Tetragonal Hf2TiMoN4 from first principles

The starting structure is that of TiN (Fm-3m), with 1/2 of the Ti replaced by Hf and 1/4 of the Ti replaced by Mo in one ordered arrangement.

r2SCAN: meta-GGA DFT (VASP), gave the structure
PBE: plane-wave DFT (VASP), relaxed for itself
PET-OMAD-S: machine-learned potential, relaxed for itself

Computing times, on virtual CPUs of a shared server
Method | k-points | One run
r2SCAN (VASP) | 13×13×5 | not given
r2SCAN (GPAW) | 13×13×5 | 4.7 min on 8 CPUs
PBE (VASP) | 13×13×5 | not given
LAK (VASP) | 13×13×5 | not given
PET-OMAD-S | n/a | under 1 s on 1 CPU
One run is the wall time to compute the 8-atom cell from scratch, at fixed geometry with those k-points, plus any analysis of its bands, orbitals and charges, which differs between methods.

A machine-learned potential finds that this structure, once disturbed, distorts and gains at least 28 meV per atom. The density of states is a broadened average over interpolated bands, and can be 20% or more from the value at the Fermi level itself. The k-mesh alone can make changes of about 3% in the density of states, so its trend here is hardly resolved.

The crystal is tetragonal (P4mm). Its primitive cell in JSON:
{"lattice_angstrom": [[3.1247, 0.0, 0.0], [0.0, 3.1247, 0.0], [0.0, 0.0, 8.8559]], "species": ["N", "N", "N", "N", "Ti", "Mo", "Hf", "Hf"], "fractional": [[0.0, 0.0, 0.7461], [0.5, 0.5, 0.4992], [0.0, 0.0, 0.2514], [0.5, 0.5, 0.006], [0.5, 0.5, 0.2316], [0.0, 0.0, 0.0088], [0.5, 0.5, 0.7665], [0.0, 0.0, 0.4902]]}

At 0 K, PET-OMAD-S finds it unstable, with imaginary vibration at the zone centre (down to 56i cm⁻¹).

Formation energy (eV/atom): r2SCAN gives −1.553, PBE gives −1.341, PET-OMAD-S gives −1.515
Volume per atom (Å³): r2SCAN gives 10.81, PBE gives 10.91, PET-OMAD-S gives 10.62
Density of states at E_F (states/eV per atom): r2SCAN gives 0.47, PBE gives 0.49

It has no band gap in r2SCAN, and the states at the Fermi level are mainly Mo d and Ti d.